Tetragonal PbZnS2 from first principles

This crystal was modelled from PbZnTe2 (I-42d; itself made from CdZnTe2 by substitution) by replacing Te by S.

r2SCAN: meta-GGA DFT (VASP), gave the structure
G0W0@r2SCAN: many-body GW (VASP), at the r2SCAN geometry
PBEsol: plane-wave DFT (VASP), relaxed for itself

Computing times, on virtual CPUs of a shared Intel Xeon server
Method | k-points | One run
r2SCAN (VASP) | 5×5×5 | not given
r2SCAN (GPAW) | 5×5×5 | 5.3 min on 2 CPUs
PBEsol (VASP) | 5×5×5 | not given
r2SCAN+rVV10 (VASP) | 5×5×5 | not given
HSE06 (VASP) | 3×3×3 | not given
r2SCAN0 (VASP) | 3×3×3 | not given
G0W0@r2SCAN (VASP) | 3×3×3 | not given
evGW0@r2SCAN (VASP) | 2×2×2 | not given
One run is the wall time to compute the 8-atom cell from scratch, at fixed geometry with those k-points, plus any analysis of its bands, orbitals and charges, which differs between methods. Semilocal runs correct the energies, forces and stresses of HSE06 (VASP) for a coarse k-mesh, and a single run's time leaves them out.

The cell's proportions changed by 48% as it relaxed. A machine-learned potential finds that this structure, once disturbed, distorts and gains at least 34 meV per atom. The G0W0@r2SCAN k-mesh misses a band edge, which was reached by a step of 0.08 eV along the r2SCAN bands. Spin-orbit coupling is left out of the properties listed below, though the crystal holds Pb. The formation energy's elemental references include the S8 molecule.

data_PbZnS2
_symmetry_space_group_name_H-M 'I-42d'
_symmetry_Int_Tables_number 122
_cell_length_a 6.721
_cell_length_b 6.721
_cell_length_c 8.379
_cell_angle_alpha 90
_cell_angle_beta 90
_cell_angle_gamma 90
loop_
_atom_site_label
_atom_site_fract_x
_atom_site_fract_y
_atom_site_fract_z
Zn1 0 0 0
S1 0.25 0.3155 0.375
Pb1 0 0 0.5

At 0 K, the machine-learned potential PET-OMAD-S finds it unstable against strain.

Method | Band gap (eV) | Formation energy (eV/atom) | Volume per atom (Å³) | Harmonic-mean hole mass (m_e)
r2SCAN | 1.54 | −0.673 | 23.65 | 0.86
G0W0@r2SCAN | 1.91 | n/a | n/a | n/a
PBEsol | 1.13 | −0.527 | 22.51 | 1.02

In r2SCAN the gap is indirect; the valence edge is mainly S p. The self-consistent evGW0@r2SCAN in the program VASP gives a band gap of 1.81 eV. r2SCAN0 typically makes a semiconductor's gap 0.7 eV too wide. The hybrid r2SCAN0 in the program VASP disagrees on the band gap, giving 2.78 eV.